Relaxed structures: CrSi

Films of CrSi with (001) faces were cut to different thicknesses. Each has the bulk's composition, and bare surfaces. The in-plane lattice was held at the bulk's, and all atoms relaxed.

CrSi (P213), spin-polarized, relaxed in PBE (VASP):
{"group": "P2_13", "cell": {"a": 4.593}, "sites": [["Cr", "4a", 0.1378, 0.1378, 0.1378], ["Si", "4a", 0.1526, 0.3474, 0.6526]]}

The (001) surface of CrSi (P213), 4.6 Å film, relaxed in PBE (VASP) (doubtful):
8
Lattice="4.593 0 0 0 4.593 0 0 0 16.3273" pbc="T T F"
Si 0.623 0.498 6.789
Si 3.97 2.795 6.788
Cr 2.933 0.499 7.345
Cr 1.66 2.796 7.345
Cr 0.636 1.797 8.983
Cr 3.957 4.094 8.983
Si 2.919 1.798 9.539
Si 1.674 4.095 9.539

The (001) surface of CrSi (P213), 6.9 Å film, spin-polarized, relaxed in PBE (VASP) (doubtful):
12
Lattice="4.593 0 0 0 4.593 0 0 0 18.6239" pbc="T T F"
Si 3.916 2.692 6.598
Cr 3.021 0.383 6.778
Si 0.778 0.855 7.425
Cr 1.636 3.054 7.475
Cr 3.955 4.079 8.723
Si 2.989 1.752 8.953
Si 1.604 4.049 9.67
Cr 0.638 1.783 9.901
Cr 2.957 0.758 11.149
Si 3.815 3.152 11.199
Cr 1.572 2.68 11.846
Si 0.677 0.396 12.026

The (001) surface of CrSi (P213), 9.2 Å film, spin-polarized, relaxed in PBE (VASP) (doubtful):
16
Lattice="4.593 0 0 0 4.593 0 0 0 20.9204" pbc="T T F"
Si 3.873 2.618 6.582
Cr 3.026 0.317 6.745
Si 0.779 0.776 7.374
Cr 1.594 2.994 7.503
Cr 3.97 4.01 8.715
Si 2.945 1.659 8.913
Cr 0.603 1.637 9.821
Si 1.581 3.88 9.762
Cr 2.9 0.659 11.099
Si 3.878 3.009 11.159
Si 0.648 0.637 12.008
Cr 1.673 2.879 12.206
Cr 3.891 3.895 13.418
Si 3.076 1.521 13.546
Cr 0.729 1.979 14.175
Si 1.577 4.272 14.339
